Monoclinic In5GaP3As3 from first principles

The starting structure is that of InP (F-43m), with 1/6 of the In replaced by Ga and 1/2 of the P replaced by As in one ordered arrangement.

The geometry is from PBEsol (VASP, 520 eV cutoff) under symmetry constraints. Single-point runs followed with rSCAN (GPAW). Values from the machine-learned potential PET-MAD-S 1.6 follow a separate relaxation.

Computing times, on virtual CPUs of a shared server
Method | k-points | One run
PBEsol (VASP) | 8×8×3 | not given
rSCAN (GPAW) | 8×8×3 | 18 min on 8 CPUs
PET-MAD-S 1.6 | n/a | under 1 s on 1 CPU
One run is the wall time to compute the 12-atom cell from scratch, at fixed geometry with those k-points, plus any analysis of its bands, orbitals and charges, which differs between methods.

The formation energy's elemental references include orthorhombic P.

The crystal is monoclinic (Cm). Its primitive cell in extended XYZ format, in Å:
12
Lattice="6.9351 -2.0885 -0.0032 6.9351 2.0885 -0.0032 -5.0486 0 10.7039" pbc="T T T"
P -2.493 0 10.252
P 6.334 0 1.293
P 7.587 0 8.496
Ga 11.304 0 5.348
As 3.81 0 6.594
As 10.11 0 3.2
As -0.153 0 4.941
In -5.002 0 10.697
In 7.5 0 3.545
In 1.239 0 7.168
In 5.076 0 8.92
In 3.831 0 1.76

Ga has 4 As at 2.45 to 2.49 Å.

At 0 K, PET-MAD-S 1.6 finds no imaginary vibration in a supercell of 48 atoms.

Property | PBEsol | PET-MAD-S 1.6 | rSCAN
Band gap (eV) | 0.12 | n/a | 0.61
Formation energy (eV/atom) | −0.215 | −0.383 | n/a
Volume per atom (Å³) | 25.83 | 26.11 | n/a
Bulk modulus (GPa) | n/a | 61 | n/a

The PBEsol gap is so narrow that the bands may be crossed or inverted.